Relaxed structures: Pt4NiAu

In Pt4NiAu, every Pt atom was replaced by Co, Zn, Rh or Pd. Each began in the structure of Pt4NiAu, and the atoms and the lattice relaxed within its symmetry.

Pt4NiAu (P4/mmm), spin-polarized, relaxed in PBEsol (our DFT code):
{"group": "P4/mmm", "cell": {"a": 2.762, "c": 11.486}, "sites": [["Au", "1d", 0.5, 0.5, 0.5], ["Ni", "1a", 0, 0, 0], ["Pt", "2g", 0, 0, 0.3186], ["Pt", "2h", 0.5, 0.5, 0.1464]]}

Pt4NiAu (P4/mmm), spin-polarized, relaxed in r2SCAN-L (VASP):
{"group": "P4/mmm", "cell": {"a": 2.799, "c": 11.722}, "sites": [["Au", "1d", 0.5, 0.5, 0.5], ["Ni", "1a", 0, 0, 0], ["Pt", "2g", 0, 0, 0.3181], ["Pt", "2h", 0.5, 0.5, 0.1454]]}

Pt4NiAu (P4/mmm), spin-polarized, relaxed in HSE06 (our DFT code) (doubtful):
{"group": "P4/mmm", "cell": {"a": 2.758, "c": 11.826}, "sites": [["Au", "1d", 0.5, 0.5, 0.5], ["Ni", "1a", 0, 0, 0], ["Pt", "2g", 0, 0, 0.321], ["Pt", "2h", 0.5, 0.5, 0.1507]]}

Co4NiAu (P4/mmm), spin-polarized, relaxed in r2SCAN (our DFT code):
{"group": "P4/mmm", "cell": {"a": 2.603, "c": 10.662}, "sites": [["Au", "1d", 0.5, 0.5, 0.5], ["Co", "2g", 0, 0, 0.3045], ["Co", "2h", 0.5, 0.5, 0.1554], ["Ni", "1a", 0, 0, 0]]}

Co4NiAu (P4/mmm), spin-polarized, relaxed in r2SCAN-L (VASP):
{"group": "P4/mmm", "cell": {"a": 2.62, "c": 10.536}, "sites": [["Au", "1d", 0.5, 0.5, 0.5], ["Co", "2g", 0, 0, 0.303], ["Co", "2h", 0.5, 0.5, 0.1576], ["Ni", "1a", 0, 0, 0]]}

Co4NiAu (P4/mmm), spin-polarized, relaxed in HSE06 (our DFT code):
{"group": "P4/mmm", "cell": {"a": 2.675, "c": 10.724}, "sites": [["Au", "1d", 0.5, 0.5, 0.5], ["Co", "2g", 0, 0, 0.3119], ["Co", "2h", 0.5, 0.5, 0.1509], ["Ni", "1a", 0, 0, 0]]}

Zn4NiAu (P4/mmm), relaxed in r2SCAN (our DFT code):
{"group": "P4/mmm", "cell": {"a": 3.067, "c": 8.727}, "sites": [["Au", "1d", 0.5, 0.5, 0.5], ["Ni", "1a", 0, 0, 0], ["Zn", "2g", 0, 0, 0.3114], ["Zn", "2h", 0.5, 0.5, 0.145]]}

Zn4NiAu (P4/mmm), relaxed in r2SCAN-L (VASP):
{"group": "P4/mmm", "cell": {"a": 3.092, "c": 8.806}, "sites": [["Au", "1d", 0.5, 0.5, 0.5], ["Ni", "1a", 0, 0, 0], ["Zn", "2g", 0, 0, 0.3105], ["Zn", "2h", 0.5, 0.5, 0.1444]]}

Zn4NiAu (P4/mmm), relaxed in HSE06 (our DFT code):
{"group": "P4/mmm", "cell": {"a": 3.086, "c": 8.873}, "sites": [["Au", "1d", 0.5, 0.5, 0.5], ["Ni", "1a", 0, 0, 0], ["Zn", "2g", 0, 0, 0.314], ["Zn", "2h", 0.5, 0.5, 0.143]]}

Rh4NiAu (P4/mmm), relaxed in r2SCAN-L (VASP):
{"group": "P4/mmm", "cell": {"a": 2.738, "c": 11.365}, "sites": [["Au", "1d", 0.5, 0.5, 0.5], ["Ni", "1a", 0, 0, 0], ["Rh", "2g", 0, 0, 0.312], ["Rh", "2h", 0.5, 0.5, 0.1503]]}

Rh4NiAu (P4/mmm), relaxed in HSE06 (our DFT code):
{"group": "P4/mmm", "cell": {"a": 2.716, "c": 11.155}, "sites": [["Au", "1d", 0.5, 0.5, 0.5], ["Ni", "1a", 0, 0, 0], ["Rh", "2g", 0, 0, 0.3111], ["Rh", "2h", 0.5, 0.5, 0.1511]]}

Pd4NiAu (P4/mmm), spin-polarized, relaxed in r2SCAN (our DFT code):
{"group": "P4/mmm", "cell": {"a": 2.788, "c": 11.349}, "sites": [["Au", "1d", 0.5, 0.5, 0.5], ["Ni", "1a", 0, 0, 0], ["Pd", "2g", 0, 0, 0.3183], ["Pd", "2h", 0.5, 0.5, 0.1447]]}

Pd4NiAu (P4/mmm), spin-polarized, relaxed in r2SCAN-L (VASP):
{"group": "P4/mmm", "cell": {"a": 2.812, "c": 11.419}, "sites": [["Au", "1d", 0.5, 0.5, 0.5], ["Ni", "1a", 0, 0, 0], ["Pd", "2g", 0, 0, 0.3177], ["Pd", "2h", 0.5, 0.5, 0.1446]]}

Pd4NiAu (P4/mmm), spin-polarized, relaxed in HSE06 (our DFT code):
{"group": "P4/mmm", "cell": {"a": 2.793, "c": 11.466}, "sites": [["Au", "1d", 0.5, 0.5, 0.5], ["Ni", "1a", 0, 0, 0], ["Pd", "2g", 0, 0, 0.3211], ["Pd", "2h", 0.5, 0.5, 0.1481]]}

Zn4NiAu (P4/mmm), held on the lattice of Pt4NiAu, relaxed in PBEsol (our DFT code):
{"group": "P4/mmm", "cell": {"a": 2.762, "c": 11.486}, "sites": [["Au", "1d", 0.5, 0.5, 0.5], ["Ni", "1a", 0, 0, 0], ["Zn", "2g", 0, 0, 0.3162], ["Zn", "2h", 0.5, 0.5, 0.14]]}

Zn4NiAu (P4/mmm), held on the lattice of Pt4NiAu, relaxed in r2SCAN (our DFT code):
{"group": "P4/mmm", "cell": {"a": 2.773, "c": 11.646}, "sites": [["Au", "1d", 0.5, 0.5, 0.5], ["Ni", "1a", 0, 0, 0], ["Zn", "2g", 0, 0, 0.3151], ["Zn", "2h", 0.5, 0.5, 0.1385]]}

Zn4NiAu (P4/mmm), held on the lattice of Pt4NiAu, relaxed in r2SCAN-L (VASP):
{"group": "P4/mmm", "cell": {"a": 2.799, "c": 11.723}, "sites": [["Au", "1d", 0.5, 0.5, 0.5], ["Ni", "1a", 0, 0, 0], ["Zn", "2g", 0, 0, 0.3131], ["Zn", "2h", 0.5, 0.5, 0.1379]]}

Zn4NiAu (P4/mmm), held on the lattice of Pt4NiAu, relaxed in HSE06 (our DFT code):
{"group": "P4/mmm", "cell": {"a": 2.759, "c": 11.822}, "sites": [["Au", "1d", 0.5, 0.5, 0.5], ["Ni", "1a", 0, 0, 0], ["Zn", "2g", 0, 0, 0.3192], ["Zn", "2h", 0.5, 0.5, 0.1364]]}
